Relaxed structures from a DFT study of interstitial Cl in MgAl2O4 (Fd-3m)

They can include metastable forms and reference structures, such as a clean host or a free molecule. Learned potentials proposed many of the starting structures, and made any amorphous part.

A periodic cell (Al24ClMg12O48, atomic moments summing to 0.9 μB), relaxed in r2SCAN:
85
Lattice="-8.0847 -4.0424 4.0424 -4.0424 4.0424 8.0847 -4.0424 8.0847 -4.0424" pbc="T T T"
Al -2.078 4.117 -1.961
Al -4.119 6.06 -2.024
O -6.039 6.208 -1.948
O -4.335 6.09 -0.175
O -10.057 3.977 -0.088
O -6.053 7.986 -0.142
Al -2.097 2.05 0.016
Al -8.15 4.073 0.025
Al -6.161 6.028 -0.038
O -3.995 1.915 0.122
O -6.261 4.122 0.051
O -8.05 5.969 0.105
Mg -7.156 1.011 1.008
Mg -11.164 5.096 1.031
Mg -7.111 9.132 1.023
O -6.202 5.892 1.818
O -3.998 0.138 1.943
O -2.196 1.928 1.933
O -8.013 4.147 1.876
Al -2.103 0.018 2.01
O -10.289 1.991 1.977
Al -4.103 2.05 2.034
Al -6.116 4.022 1.977
Al -8.086 6.071 2.024
O -6.018 2.134 2.146
O -4.199 3.946 2.132
O -12.307 3.952 2.108
O -8.253 8.035 2.106
O -8.252 -0.088 2.179
O -10.008 6.182 2.188
Mg -5.115 -0.986 3.043
Mg -9.137 3.115 3.121
Mg -5.687 6.602 3.553
O -7.666 6.411 3.819
Al -12.291 3.954 3.936
O -6.007 3.979 3.942
O -8.271 -1.891 3.965
O -10.064 -0.079 3.973
O -4.221 2.149 3.952
O -9.976 7.922 3.996
Al -8.061 8.168 4.039
Al -8.142 0.021 4.079
Al -6.128 2.035 4.064
Al -4.094 4.037 4.068
Al -10.232 6.112 4.075
O -6.231 0.114 4.173
O -8.021 1.915 4.224
O -9.027 4.815 4.174
O -12.071 5.859 4.191
O -8.033 10.038 4.169
O -6.173 8.343 4.257
O -10.608 3.565 4.393
Mg -11.184 1.136 5.064
Mg -7.251 4.979 5.099
Mg -11.132 9.077 5.073
O -7.981 0.065 6.019
O -6.21 1.893 6.003
O -4.003 4.157 6.001
O -10.351 5.888 6.002
O -8.038 8.207 5.96
Al -6.071 0.002 6.062
Al -9.986 3.972 6.082
Al -12.208 6.197 6.124
Al -8.103 1.956 6.165
O -14.098 6.232 6.2
O -6.025 6.194 6.157
O -12.302 8.02 6.177
O -9.978 2.037 6.304
O -8.163 3.844 6.328
Cl -12.392 3.921 6.281
Mg -9.17 -1.014 7.106
Mg -5.127 3.059 7.105
Mg -9.148 7.063 7.072
O -10.028 3.922 8.015
O -12.295 6.24 8.004
Al -10.164 2.006 8.146
O -8.235 2.097 8.08
Al -8.131 4.019 8.165
O -6.228 4.181 8.224
Al -14.187 6.13 8.151
O -10.275 0.087 8.25
O -12.083 1.879 8.265
O -10.289 1.924 10.044
Al -10.196 0.03 10.143
Al -12.192 2.03 10.154

A periodic cell (Al52ClMg26O104, charge -1), relaxed in r2SCAN:
183
Lattice="12.1271 4.0424 0 4.0424 0 12.1271 0 -12.1271 4.0424" pbc="T T T"
Mg 9.038 1.062 1.056
O 4.183 0.056 1.84
O 1.936 -2.128 1.917
O 9.983 -2.131 1.937
O 12.266 0.139 1.945
Al 2.034 -4.028 2.026
Al 6.074 -0.001 2.033
Al 12.132 2.048 2.008
O 3.935 -4.137 2.134
Al 8.077 -2.037 2.055
O 10.21 2.152 2.118
O 6.18 -1.913 2.156
O 7.979 -0.114 2.16
Mg 7.081 -5.055 3.038
Mg 3.068 -0.981 3.018
Mg 11.137 -1.021 3.006
O 12.016 -5.963 3.896
O 3.944 -5.942 3.931
O 10.227 -4.156 3.913
O 11.984 2.153 3.889
O 6.155 -8.156 3.957
Al 2.024 -6.097 4.013
Al 10.116 -6.058 4.025
O 2.149 -4.149 3.991
Al 12.137 -4.053 4.008
Al 4.086 -4.019 4.025
O 7.989 -1.915 3.951
O 6.185 -0.089 3.964
Al 10.106 2.011 4.014
O 4.176 -10.249 4.11
Al 6.068 -10.095 4.051
Al 8.07 -8.055 4.056
O 1.923 -7.994 4.102
O 4.178 -2.102 4.138
O 12.244 -2.146 4.118
Al 6.077 -1.99 4.059
O 1.856 0.022 4.141
Al 8.103 -0.007 4.066
O 10.061 0.106 4.138
O 9.991 -7.96 4.156
O 8.21 -6.157 4.155
O 5.984 -3.915 4.152
O 8.236 1.892 4.163
Mg 0.98 -11.175 4.971
Mg 13.081 1.091 4.967
Mg 5.017 -7.069 5.132
Mg 9.136 -3.024 5.052
O 5.963 -10.231 5.946
O 1.9 -6.215 5.891
O 10.014 -6.164 5.949
O 12.238 -3.964 5.896
O 4.188 -3.868 5.905
O 10.089 1.883 5.949
Al 4.011 -10.158 5.999
O 2.09 -10.081 6.046
Al 2.038 -8.155 6.019
O 8.197 -7.961 5.967
O 5.987 -2.117 5.97
O 8.353 0.018 5.955
Al 10.203 -0.042 6.043
Al 10.103 -8.075 6.059
Al 8.122 -6.046 6.053
Al 6.093 -4.031 6.069
Al 12.167 -2.085 6.07
Al 4.082 -1.988 6.056
Al 2.024 0.001 6.051
Al 8.236 1.936 6.133
O 3.918 -8.287 6.163
O 12.004 -8.19 6.156
O 6.239 -5.937 6.168
O 8.019 -4.141 6.18
O 2.137 -1.998 6.18
O 10.301 -1.936 6.173
O 3.924 -0.129 6.173
O 12.151 -0.13 6.184
Mg 2.517 -4.532 6.587
Mg 7.076 -9.11 7.08
Mg 11.158 -5.052 7.067
Mg 7.121 -0.978 7.067
O 3.824 -10.241 7.81
O 2.02 -8.368 7.841
Cl 3.938 -5.856 7.853
Al 1.956 -10.213 7.981
O 10.202 -8.205 7.969
O 8.037 -5.955 7.997
O 6.24 -4.157 7.995
O 3.924 -1.913 7.982
O 12.099 -1.932 8.005
O 10.279 -0.126 7.966
Al 12.093 -8.097 8.086
Al 6.2 -6.091 8.091
Al 8.136 -4.024 8.081
Al 10.182 -2.04 8.097
Al 4.049 -0.005 8.091
Al 12.14 0.007 8.143
Al 14.131 2.062 8.113
O 5.95 -7.933 8.16
O 12.198 -6.234 8.177
O 10.037 -3.938 8.192
O 8.248 -2.129 8.186
O 5.966 0.038 8.243
O 12.22 1.961 8.212
Al 3.937 -8.415 8.315
O 13.997 0.195 8.26
Mg 9.137 -7.089 9.116
Mg 5.044 -3.053 9.077
Mg 9.176 0.972 9.142
Mg 5.056 -11.009 9.182
Mg 13.398 -3.059 9.164
O 4.633 -9.194 9.815
O 3.206 -7.48 9.764
O 12.231 -7.998 9.997
O 5.798 -6.251 9.991
O 14.028 -6.208 9.955
O 8.217 -3.958 9.989
O 10.027 -2.141 9.997
O 4.158 0.087 10.015
O 12.165 0.224 10.031
O 14.009 1.99 10.028
Al 6.129 -8.287 10.069
Al 12.16 -6.06 10.099
Al 10.155 -4.045 10.101
Al 8.11 -2.048 10.094
Al 6.074 -0.045 10.108
Al 12.093 2.091 10.114
O 8.009 -8.238 10.209
Al 3.891 -5.953 10.239
O 10.241 -5.951 10.215
O 12.059 -4.146 10.211
O 6.193 -1.959 10.212
O 8.005 -0.148 10.204
Al 14.082 0.129 10.195
O 10.206 2.186 10.236
O 6.501 -10.348 10.346
O 3.9 -4.088 10.28
O 14.005 -1.635 10.377
Mg 3.106 -9.051 11.008
Mg 11.114 -9.068 11.141
Mg 7.027 -5.085 11.073
Mg 11.167 -1.029 11.111
Mg 15.163 3.047 11.148
O 6.191 -8.262 11.984
O 14.252 -8.2 12.004
O 12.026 -5.955 12.013
O 10.235 -4.153 12.011
O 8.002 -1.946 11.999
O 6.202 -0.149 11.993
O 12.005 2.182 12.031
Al 6.128 -10.186 12.136
O 8.114 -9.982 12.109
Al 8.105 -8.1 12.139
Al 10.114 -6.049 12.12
O 3.888 -5.915 12.083
Al 12.158 -4.047 12.124
Al 6.096 -2.042 12.12
Al 8.128 -0.035 12.098
O 14.272 0.006 12.136
O 10.002 -7.939 12.247
O 8.176 -6.172 12.216
Al 4.025 -3.993 12.181
O 5.953 -3.944 12.24
O 14.049 -3.921 12.245
Al 14.084 -1.962 12.182
O 10.039 0.105 12.219
O 4.166 -10.25 12.259
O 4.182 -2.101 12.253
O 12.199 -2.133 12.305
Mg 5.073 -7.096 13.106
Mg 13.149 -7.063 13.125
Mg 9.126 -3.032 13.138
O 5.98 -10.253 14.039
O 8.185 -7.942 14.042
O 9.983 -6.141 14.032
O 12.243 -3.949 14.05
Al 4.053 -10.121 14.122
Al 8.086 -6.05 14.143
Al 14.158 -4.051 14.126
O 3.948 -8.203 14.234
Al 10.091 -8.046 14.172
O 14.263 -5.96 14.249
O 6.172 -5.937 14.246
O 12.001 -8.141 14.271
Mg 7.099 -9.12 15.138

A periodic cell (Al52ClMg26O104, charge +1), relaxed in r2SCAN:
183
Lattice="12.1271 4.0424 0 4.0424 0 12.1271 0 -12.1271 4.0424" pbc="T T T"
Mg 9.061 1.022 1.015
O 1.905 -2.141 1.931
O 9.982 -2.142 1.948
O 4.154 0.094 1.908
O 12.245 0.123 1.947
Al 2.014 -4.036 2.036
Al 8.072 -2.032 2.045
Al 6.063 0.004 2.026
Al 12.104 2.039 1.989
O 6.168 -1.91 2.144
O 7.969 -0.108 2.145
O 10.191 2.139 2.106
O 3.916 -4.14 2.154
Mg 7.088 -5.075 3.029
Mg 3.045 -1.019 3.026
Mg 11.108 -1.011 3.033
O 12.026 -5.977 3.915
O 10.226 -4.176 3.923
O 7.985 -1.9 3.943
O 6.177 -0.107 3.94
O 11.942 2.179 3.868
O 6.146 -8.178 3.957
Al 8.07 -8.079 4.048
Al 2.013 -6.11 4.049
Al 10.124 -6.086 4.021
O 3.938 -5.947 3.955
Al 12.125 -4.069 4.033
Al 4.098 -4.039 4.018
Al 6.081 -2.004 4.037
Al 8.083 0.008 4.045
Al 10.06 2.043 4.012
Al 6.044 -10.096 4.056
O 9.99 -7.988 4.14
O 8.224 -6.178 4.133
O 2.137 -4.15 4.071
O 5.999 -3.92 4.141
O 12.218 -2.154 4.136
O 4.14 -10.224 4.161
O 1.911 -8.002 4.159
O 4.174 -2.123 4.156
O 1.883 0.042 4.166
O 10.007 0.131 4.155
O 8.173 1.928 4.15
Mg 13.015 1.145 4.925
Mg 1.01 -11.14 5.029
Mg 9.15 -3.007 5.022
Mg 5.042 -7.057 5.127
Mg 5.057 0.972 5.084
O 1.847 -6.206 5.937
O 10.032 -6.183 5.932
O 12.214 -3.964 5.943
O 4.221 -3.878 5.904
O 10.004 1.928 5.94
O 5.935 -10.21 5.971
Al 10.101 -8.088 6.042
O 8.197 -7.966 5.955
Al 8.165 -6.05 6.025
Al 6.191 -4.003 6.031
O 6 -2.112 5.951
O 8.205 0.125 5.953
Al 4.025 -10.136 6.06
Al 1.995 -8.123 6.086
O 6.306 -5.932 6.145
Al 12.104 -2.066 6.058
Al 4.097 -1.999 6.071
Al 10.116 0.024 6.057
Al 14.124 4.003 6.075
O 2.126 -10.051 6.166
O 3.903 -8.217 6.235
O 12.006 -8.19 6.151
O 8.071 -4.131 6.159
O 2.134 -2.05 6.187
O 10.241 -1.874 6.166
O 3.907 -0.144 6.179
O 12.134 -0.094 6.171
Mg 2.277 -4.358 6.391
Mg 7.048 -9.067 7.075
Mg 11.128 -5.076 7.085
Mg 7.114 -1.006 7.087
Cl 4.029 -5.401 7.428
O 3.915 -10.084 7.992
O 2.041 -8.343 7.987
O 10.189 -8.188 7.955
O 8.09 -5.946 7.972
O 6.313 -4.115 7.961
O 3.937 -1.939 7.982
O 12.026 -1.9 7.981
O 10.234 -0.081 7.959
Al 1.978 -10.187 8.082
Al 12.086 -8.083 8.073
Al 6.284 -6.038 8.065
Al 8.176 -4.006 8.076
Al 10.141 -2.005 8.101
Al 4.047 -0.028 8.099
Al 12.103 0.015 8.145
Al 14.136 2.018 8.15
Al 3.971 -8.256 8.15
O 5.875 -7.895 8.168
O 12.208 -6.223 8.209
O 10.049 -3.915 8.201
O 8.25 -2.11 8.197
O 5.959 0.096 8.183
O 13.972 0.132 8.24
O 12.214 1.93 8.23
O 3.551 -6.497 8.521
Mg 9.14 -7.086 9.126
Mg 5.054 -3.1 9.086
Mg 13.197 -3.015 9.088
Mg 9.09 1.016 9.099
O 5.879 -6.139 9.922
O 12.224 -8.024 10.001
O 14.026 -6.23 10.008
O 8.228 -3.94 9.992
O 10.015 -2.126 10.009
O 4.16 0.083 9.995
O 12.209 0.123 10.041
O 14.026 1.905 10.036
Al 8.081 -10.097 10.105
O 4.159 -8.069 10.089
Al 6.037 -8.091 10.115
Al 12.131 -6.077 10.124
Al 10.142 -4.035 10.118
Al 8.1 -2.031 10.109
Al 6.069 -0.026 10.098
Al 12.102 2.03 10.134
O 6.175 -9.995 10.205
O 7.946 -8.172 10.202
O 10.232 -5.953 10.233
O 3.911 -4.205 10.241
O 12.046 -4.156 10.227
O 6.181 -1.946 10.203
O 7.98 -0.122 10.213
Al 14.123 -0.015 10.152
O 10.188 2.144 10.231
Al 3.975 -6.122 10.278
O 14.175 -1.912 10.363
Mg 7.062 -5.047 11.094
Mg 15.164 3.022 11.126
Mg 2.983 -9.153 11.169
Mg 11.093 -9.094 11.151
Mg 11.115 -1.02 11.151
O 7.973 -9.987 12.01
O 6.17 -8.185 12.018
O 14.248 -8.235 12.016
O 12.019 -5.967 12.031
O 10.224 -4.155 12.028
O 7.98 -1.927 12.019
O 6.178 -0.136 12.008
O 11.988 2.145 12.031
Al 6.061 -10.114 12.126
Al 8.07 -8.073 12.133
Al 10.101 -6.057 12.137
O 3.927 -5.961 12.104
Al 12.132 -4.048 12.143
Al 6.073 -2.038 12.121
O 14.262 -0.094 12.075
Al 8.088 -0.012 12.126
O 4.154 -10.252 12.239
O 9.97 -7.963 12.245
O 8.173 -6.16 12.24
Al 4.034 -4.041 12.156
O 5.949 -3.947 12.248
O 4.163 -2.141 12.235
Al 14.104 -2.012 12.201
O 9.993 0.115 12.248
O 14.033 -3.938 12.269
O 12.21 -2.136 12.289
Mg 13.13 -7.099 13.146
Mg 9.101 -3.037 13.145
Mg 5.068 -7.09 13.183
O 5.96 -10.234 14.03
O 8.169 -7.965 14.044
O 9.977 -6.167 14.045
Al 4.05 -10.128 14.143
O 12.236 -3.945 14.056
Al 10.082 -8.078 14.168
Al 8.078 -6.063 14.161
O 14.269 -5.977 14.243
Al 14.146 -4.063 14.157
O 3.938 -8.219 14.257
O 11.992 -8.19 14.271
O 6.165 -5.932 14.297
Mg 7.072 -9.115 15.16

A periodic cell (Al52ClMg26O104, charge +3, atomic moments summing to 1.8 μB), relaxed in r2SCAN:
183
Lattice="12.1271 4.0424 0 4.0424 0 12.1271 0 -12.1271 4.0424" pbc="T T T"
Al 6.077 2.021 0.008
Mg 9.092 1.028 1.028
O 10.008 -2.165 1.898
O 1.903 -2.138 1.926
O 4.164 0.108 1.931
O 12.229 0.109 1.908
Al 2.023 -4.044 2.022
Al 8.084 -2.025 2.039
Al 6.08 -0.008 2.033
Al 12.12 2.028 2.035
O 3.932 -4.154 2.13
O 6.19 -1.924 2.141
O 7.996 -0.123 2.14
O 10.217 2.138 2.148
Mg 7.079 -5.059 3.045
Mg 3.036 -1.018 3.035
Mg 11.101 -0.998 3.005
O 6.177 -8.2 3.939
O 3.943 -5.958 3.915
O 2.131 -4.16 3.922
O 10.229 -4.15 3.937
O 7.992 -1.927 3.942
O 6.19 -0.122 3.941
O 12.023 2.142 3.944
Al 2.053 -6.067 3.994
O 12.021 -5.951 3.955
Al 12.135 -4.055 4.025
Al 4.044 -4.045 4.04
Al 6.067 -2.035 4.049
Al 10.11 2.023 4.05
Al 8.086 -8.076 4.061
O 1.911 -7.978 4.131
Al 10.105 -6.065 4.061
O 12.24 -2.132 4.084
Al 8.095 -0.011 4.051
O 4.169 -10.222 4.162
O 9.996 -7.963 4.173
O 8.2 -6.164 4.168
O 5.955 -3.941 4.156
O 4.15 -2.133 4.155
O 1.932 0.126 4.178
O 10.003 0.097 4.161
O 8.201 1.898 4.174
Mg 5.064 -7.065 5.037
Mg 5.072 1.003 5.044
Mg 13.176 1.039 5.031
Mg 1.014 -11.127 5.055
Mg 9.098 -3.052 5.067
O 1.942 -6.167 5.893
Al 12.155 -1.98 5.898
O 5.963 -10.219 5.971
Al 4.059 -10.114 6.046
Al 2.027 -8.073 6.017
O 8.198 -7.969 5.972
O 9.996 -6.16 5.975
O 4.14 -3.939 5.953
O 12.248 -3.889 5.955
O 5.94 -2.145 5.952
Al 10.118 0.018 6.048
O 8.219 0.088 5.976
O 10.006 1.906 5.97
Al 10.109 -8.075 6.081
Al 8.085 -6.065 6.072
Al 6.042 -4.055 6.063
Al 4.045 -2.026 6.06
O 12.01 -0.063 6.132
Al 2.056 0.005 6.078
Al 8.095 2.009 6.076
O 2.134 -9.984 6.168
O 3.939 -8.191 6.169
O 12.025 -8.186 6.19
O 6.17 -5.967 6.187
O 7.961 -4.149 6.197
O 2.141 -1.885 6.183
O 10.257 -1.933 6.229
O 3.949 -0.084 6.193
Mg 7.023 -0.998 7.043
Mg 7.096 -9.106 7.085
Mg 3.024 -5.055 7.081
Mg 11.121 -5.035 7.075
O 12.391 -1.676 7.746
Al 2.015 -10.152 8.044
O 3.926 -9.985 7.97
O 2.17 -8.216 7.96
O 10.226 -8.192 7.999
Al 4.11 -8.085 8.043
O 7.96 -5.96 7.996
O 6.136 -4.176 7.991
O 3.945 -1.899 7.98
O 10.259 -0.162 7.999
Al 12.155 0.175 8.048
Al 12.126 -8.088 8.085
Al 6.064 -6.077 8.083
Al 8.008 -4.071 8.092
Al 9.85 -1.99 8.057
Al 4.092 -0.033 8.13
Al 14.178 2.079 8.095
O 5.953 -8.002 8.232
O 4.153 -6.192 8.209
O 12.247 -6.161 8.211
O 9.947 -3.909 8.202
O 8.077 -2.14 8.207
O 5.992 0.079 8.24
O 14.069 0.179 8.192
O 12.247 1.991 8.191
Cl 12.267 -2.804 8.867
Mg 9.081 -7.09 9.1
Mg 5.052 -3.017 9.102
Mg 9.106 1.001 9.12
Mg 14.05 -3.845 9.913
O 4.02 -7.998 10.019
O 12.279 -7.956 10.009
O 5.946 -6.214 10.018
O 14.063 -6.034 10.007
O 8.151 -3.94 10.004
O 9.956 -2.136 9.978
O 4.176 0.081 10.047
O 12.246 0.119 9.957
O 14.037 1.94 10.003
Al 6.085 -8.117 10.136
Al 12.099 -6.115 10.119
Al 4.106 -6.023 10.105
Al 10.004 -4.075 10.14
Al 8.02 -2.03 10.148
Al 6.078 -0.011 10.146
Al 14.148 0.052 10.1
Al 12.13 2.054 10.128
O 6.167 -10.013 10.244
O 7.977 -8.211 10.232
O 10.208 -5.95 10.212
O 3.928 -4.148 10.22
O 14.293 -1.894 10.241
O 7.991 -0.135 10.236
O 10.228 2.128 10.219
O 12.039 -4.208 10.274
O 6.157 -1.922 10.255
Mg 11.109 -9.061 11.099
Mg 7.054 -5.072 11.145
Mg 11.121 -1.002 11.108
Mg 15.153 3.04 11.15
Mg 3.2 -9.289 11.313
O 7.999 -10.009 12.03
O 6.166 -8.219 12.028
O 14.289 -8.145 12.023
O 12.01 -5.959 12.022
O 3.918 -5.948 12.008
O 10.206 -4.148 12.013
O 7.976 -1.926 12.036
O 6.195 -0.12 12.049
O 14.246 -0.103 12.013
O 12.024 2.134 12.025
Al 8.098 -8.091 12.14
Al 10.098 -6.079 12.145
Al 4.039 -4.016 12.14
O 14.056 -3.945 12.103
Al 8.099 -0.009 12.145
Al 6.125 -10.143 12.181
O 10.005 -7.971 12.239
O 8.201 -6.179 12.233
Al 12.094 -4.057 12.188
O 5.941 -3.935 12.242
O 12.239 -2.149 12.233
Al 6.053 -2.019 12.155
Al 14.133 -1.983 12.177
O 4.26 -10.303 12.345
O 4.143 -2.127 12.256
O 10.008 0.104 12.251
Mg 5.062 -7.08 13.143
Mg 13.131 -7.078 13.163
Mg 9.094 -3.031 13.163
O 8.205 -7.973 14.037
O 10.006 -6.166 14.038
O 12.269 -3.953 14.034
O 5.997 -10.24 14.092
Al 8.099 -6.06 14.14
Al 4.081 -10.144 14.209
O 3.937 -8.216 14.239
Al 10.11 -8.083 14.158
O 6.182 -5.953 14.237
Al 14.169 -4.065 14.168
O 12.017 -8.184 14.278
O 14.277 -5.954 14.252
Mg 7.108 -9.094 15.169

A periodic cell (Al52ClMg26O104, atomic moments summing to 0.9 μB), relaxed in r2SCAN:
183
Lattice="12.1271 4.0424 0 4.0424 0 12.1271 0 -12.1271 4.0424" pbc="T T T"
Mg 9.124 0.994 0.965
O 1.932 -2.121 1.939
O 10.018 -2.144 1.94
O 4.133 0.139 1.933
Al 8.121 -2.031 2.029
O 6.176 -1.9 2.04
Al 6.052 0.036 2.031
O 12.262 0.117 1.957
Al 12.144 2.028 2.039
Al 2.028 -4.044 2.071
O 7.978 -0.1 2.107
O 10.227 2.128 2.126
O 3.92 -4.184 2.186
Mg 7.091 -5.065 3.037
Mg 11.133 -1.018 3.045
Mg 3.029 -0.983 3.056
O 6.186 -8.173 3.925
O 12.031 -5.973 3.942
O 10.224 -4.172 3.938
O 7.96 -1.91 3.895
O 6.171 -0.109 3.904
Al 6.067 -10.087 4.048
O 3.941 -5.971 3.952
O 2.135 -4.158 3.965
Al 12.141 -4.068 4.042
Al 6.067 -2.025 4.014
Al 8.08 0.012 4.012
Al 10.114 2.022 4.034
O 12.028 2.136 3.95
Al 8.097 -8.06 4.065
Al 2.028 -6.074 4.066
Al 10.126 -6.073 4.052
Al 4.049 -4.055 4.069
O 5.966 -3.931 4.119
O 12.238 -2.159 4.142
O 4.167 -2.124 4.132
O 9.984 0.112 4.12
O 8.206 1.917 4.149
O 4.153 -10.191 4.158
O 1.922 -7.983 4.161
O 10.012 -7.98 4.153
O 8.211 -6.175 4.156
O 1.902 0.13 4.162
Mg 9.051 -3.065 5.009
Mg 5.086 1.054 5.029
Mg 1.023 -11.115 5.072
Mg 5.055 -7.083 5.066
Mg 13.159 1.023 5.07
O 12.234 -3.967 5.93
O 4.178 -3.931 5.924
O 5.992 -2.13 5.898
O 8.172 0.109 5.923
O 10.017 1.889 5.949
O 5.951 -10.188 5.959
O 8.21 -7.972 5.955
O 1.896 -6.182 5.952
O 10.008 -6.181 5.959
Al 6.065 -4.053 6.046
Al 12.078 -2.084 6.023
Al 10.057 -0.031 6.005
Al 4.036 -10.083 6.078
Al 2.021 -8.076 6.081
Al 10.12 -8.087 6.067
Al 8.092 -6.068 6.069
Al 4.097 -1.986 6.052
O 10.141 -1.92 6.096
O 11.988 -0.15 6.11
O 3.933 -0.032 6.122
Al 8.112 2.017 6.068
O 2.128 -9.984 6.19
O 3.931 -8.185 6.186
O 12.028 -8.194 6.188
O 6.18 -5.968 6.163
O 7.965 -4.172 6.161
O 2.173 -1.89 6.198
Mg 7.097 -9.09 7.069
Mg 3.046 -5.059 7.104
Mg 11.116 -5.045 7.082
Mg 7.044 -1.001 7.061
O 11.818 -2.066 7.881
O 4.192 -1.692 7.897
O 10.157 -0.131 7.916
Al 12.009 -0.116 7.937
O 3.927 -9.978 7.982
O 2.124 -8.168 7.996
O 10.224 -8.196 7.981
O 7.968 -5.978 7.968
O 6.162 -4.174 7.959
Al 10.006 -2.078 8.031
Al 2.015 -10.075 8.098
Al 4.049 -8.077 8.103
Al 12.129 -8.078 8.102
Al 6.064 -6.085 8.082
Al 8.04 -4.077 8.084
Al 4.117 0.093 8.053
Al 14.238 2.108 8.098
O 5.974 -7.996 8.191
O 4.184 -6.198 8.231
O 12.228 -6.168 8.207
O 9.924 -3.982 8.174
O 8.134 -2.153 8.175
O 6.026 0.184 8.204
O 12.326 1.775 8.199
O 3.004 -3.486 8.29
O 13.633 -0.724 8.378
Mg 4.993 -3.056 9.043
Mg 9.108 -7.065 9.095
Mg 13.165 -2.864 9.071
Mg 9.113 0.992 9.12
O 4.218 -8.017 10.016
O 12.247 -7.973 10.025
O 6.014 -6.224 10.007
O 14.034 -6.152 10.011
O 8.156 -3.959 9.994
O 9.916 -2.178 9.958
Al 14.439 -0.073 10.012
O 4.175 0.123 9.994
O 14.011 1.876 10.036
Al 2.042 -12.095 10.097
Al 6.115 -8.11 10.1
Al 12.136 -6.031 10.101
Al 10.091 -4.055 10.069
Al 8.034 -2.05 10.085
Al 6.075 0.001 10.105
Al 12.158 2.154 10.125
O 6.217 -9.999 10.224
O 8.021 -8.203 10.218
Al 4.138 -6.135 10.19
O 10.22 -5.936 10.228
O 12.029 -4.112 10.198
O 6.157 -1.925 10.227
O 7.973 -0.118 10.23
O 10.242 2.177 10.197
O 14.403 -2.005 10.331
Cl 11.954 -0.128 10.306
O 4.133 -4.233 10.357
Mg 3.049 -9.078 11.113
Mg 11.148 -9.138 11.134
Mg 7.057 -5.061 11.135
Mg 15.191 3.028 11.129
Mg 10.621 -1.516 11.607
O 8.031 -9.987 12.028
O 6.228 -8.195 12.029
O 14.287 -8.168 12.03
O 12.013 -5.924 12.016
O 10.224 -4.066 12.008
O 8.036 -1.906 12.023
O 6.18 -0.121 12.034
O 14.342 -0.126 12.016
O 12.025 2.179 12.025
Al 6.12 -10.079 12.148
Al 8.126 -8.082 12.122
O 4.008 -5.996 12.119
Al 10.115 -6.045 12.127
Al 12.174 -4.045 12.125
Al 6.068 -2.026 12.143
Al 8.06 0.029 12.146
O 4.188 -10.175 12.244
O 10.037 -7.965 12.236
O 8.219 -6.159 12.248
Al 4.102 -4.079 12.197
Al 14.211 -2.035 12.166
O 14.067 -3.964 12.275
O 6.016 -3.925 12.31
O 12.286 -2.17 12.282
O 4.178 -2.139 12.261
O 9.945 0.143 12.28
Mg 13.164 -7.018 13.122
Mg 5.108 -7.126 13.191
Mg 9.015 -3.105 13.208
O 8.213 -7.967 14.038
O 10.004 -6.154 14.034
O 5.975 -10.201 14.062
Al 10.11 -8.055 14.148
O 12.254 -3.951 14.058
Al 4.066 -10.109 14.163
O 12.042 -8.143 14.24
Al 8.084 -6.074 14.171
Al 14.167 -4.059 14.165
O 3.95 -8.216 14.28
O 6.187 -5.964 14.288
O 14.282 -5.964 14.272
Mg 7.089 -9.077 15.167
